Computed properties of Zn3Al (I4/mmm)

This crystal was built from Au3Al (C2/m) by replacing Au by Zn.

Method
Structure relaxed by PBEsol in our DFT code. Relaxed separately: the hybrid HSE06 (our DFT code).

Computing times, on virtual CPUs of a shared AMD EPYC server
Method | k-points | One run
PBEsol (our DFT code) | 11×11×11 | 24 s on 1 CPU
r2SCAN+rVV10 (our DFT code) | 11×11×11 | 33 s on 1 CPU
OFR2 (VASP) | 11×11×11 | not given
HSE06 (our DFT code) | 9×9×9 | 49 s on 4 CPUs
HISS (our DFT code) | 9×9×9 | 53 s on 4 CPUs
One run is the wall time to compute the 4-atom cell from scratch, at fixed geometry with those k-points, plus any analysis of its bands, orbitals and charges, which differs between methods.

PBEsol: This metal's shear constants change too much with the k-mesh or smearing to give. The plasma energy is the unscreened one, from the bands' slopes on the Fermi surface, which was sampled on a fine grid of its own, and not on the k-mesh. It is not the plasmon's energy, which is shifted by transitions between bands. Among metals that have been measured, Drude fits to optical data mostly come within 10% of such values for simple and noble metals. They are up to about 40% lower for transition metals and their compounds, and lower still for strongly correlated ones. The mean over directions is a root mean square. The resistivity is only the part that phonons cause in a perfect, ordered crystal, by the Boltzmann equation with harmonic phonons and no thermal expansion. In tests, half of 74 compounds measured 1.1 to 2 times r2SCAN's value, or 1.2 to 2.1 times PBEsol's, in part from their defects. A quarter measured more, carbides often several times as much, and a few about a third less than was computed. The mean over directions is the inverse of the mean conductivity, and is near a polycrystal's value. HSE06 tends to make a metal's bands too wide and its moments too large, so a GGA is often nearer to measurement.

Structure
The crystal is tetragonal (I4/mmm). Its primitive cell in fractional coordinates:
a, b, c = 4.775, 4.775, 3.889 Å; α, β, γ = 114.03°, 114.03°, 48.07°
Al 0.5 0.5 0.5
Zn 0 0 0
Zn 0.25 0.25 0.75
Zn 0.75 0.75 0.25

Properties
Property | PBEsol | HSE06
Formation energy (eV/atom) | 0.028 | 0.048
Volume per atom (Å³) | 14.76 | 15.66
Resistivity from phonons at 300 K (mean over directions), in μΩ cm | 4.20 | n/a
Drude plasma energy (mean over directions), in eV | 11.72 | n/a

It has no band gap in PBEsol. It has none in HSE06 or HISS either.

Stability
At 0 K, PBEsol finds no imaginary vibration in a supercell of 256 atoms, though the machine-learned potential PET-OMat-S finds almost no stiffness against one strain. In PBEsol it is unstable against its elements.